Relaxed structures: In4P3Sb

One point defect at a time was put into In4P3Sb: P vacancy (site 2 of 2); P-on-Sb antisite; H interstitial. The perfect cell has 32 atoms. Its lattice was held, and the atoms relaxed.

A neutral P vacancy (site 2 of 2) in In4P3Sb (I-42m), 32-atom cell, spin-polarized, relaxed in PBEsol (Quantum ESPRESSO):
31
Lattice="6.0345 6.0345 0 -6.0345 6.0345 0 0 6.0345 12.0287" pbc="T T T"
P 2.851 3.111 0.114
Sb 5.92 6.205 0.145
In -1.643 7.708 1.532
In 1.539 10.486 1.511
In 1.414 4.511 1.8
In 4.4 7.919 1.829
P -2.877 5.901 2.906
P 3.008 6.103 3.035
P 0.023 9.022 3.001
In -1.012 4.259 3.843
In -1.402 10.659 4.354
In 1.424 7.445 4.546
In -4.182 6.982 4.743
P -0.098 5.883 5.848
Sb 3.175 9.186 5.826
Sb -3.027 9.112 6.026
P -0.039 12.024 6.054
In -1.403 7.36 7.507
In 1.463 10.584 7.568
In -4.738 10.697 7.593
In -1.453 13.581 7.575
P 0 8.993 8.966
P -3.056 12.102 8.979
P 2.995 12.076 9.009
P -0.068 15.146 9.101
In -1.626 10.467 10.376
In 1.599 13.692 10.438
In 1.583 7.635 10.497
In 4.345 10.546 10.581
P -3.025 9.081 12.002
Sb -0.044 12.083 11.997

A neutral P-on-Sb antisite in In4P3Sb (I-42m), 32-atom cell, relaxed in PBEsol (Quantum ESPRESSO):
{"group": "I-4m2", "cell": {"a": 8.534, "c": 24.057}, "sites": [["In", "8i", 0, 0.2313, 0.1854], ["In", "8i", 0, 0.2383, 0.6818], ["In", "8i", 0, 0.2507, 0.9394], ["In", "8i", 0, 0.2678, 0.4341], ["P", "2a", 0, 0, 0], ["P", "4e", 0, 0, 0.2533], ["P", "4f", 0, 0.5, 0.5003], ["P", "16j", 0.246, 0.246, 0.8766], ["Sb", "2b", 0, 0, 0.5], ["Sb", "2c", 0, 0.5, 0.25], ["Sb", "2d", 0, 0.5, 0.75]]}

A neutral H interstitial in In4P3Sb (I-42m), 32-atom cell, relaxed in PBEsol (Quantum ESPRESSO):
33
Lattice="6.0345 6.0345 0 -6.0345 6.0345 0 0 6.0345 12.0287" pbc="T T T"
In 1.266 10.086 1.232
In 1.567 4.403 1.545
In -1.607 7.675 1.518
In 4.385 7.601 1.598
H -3.524 5.302 2.35
P -0.04 3.014 2.978
P 2.973 5.99 2.975
P -0.061 8.995 3.046
P -2.851 6.265 3.23
In 1.407 7.39 4.419
In -1.464 10.658 4.42
In -1.359 4.589 4.499
In -4.719 7.508 4.493
P 0.026 6.019 6.042
Sb -3.027 9.05 6.033
Sb 2.991 9.024 5.98
P -0.045 12.044 5.997
In 1.364 10.611 7.545
In -1.422 7.416 7.58
In -4.627 10.639 7.623
In -1.435 13.469 7.576
P 2.992 12.006 8.937
P -0.021 9.025 9.004
P -3.023 12.061 9.012
P -0.018 15.059 9.008
In 1.615 7.636 10.409
In -1.633 10.44 10.412
In 4.391 10.441 10.392
In 1.58 13.578 10.355
P 3.026 14.962 11.927
Sb -0.055 6.062 11.959
P 2.992 9.057 11.999
Sb -0.038 12.045 12.003
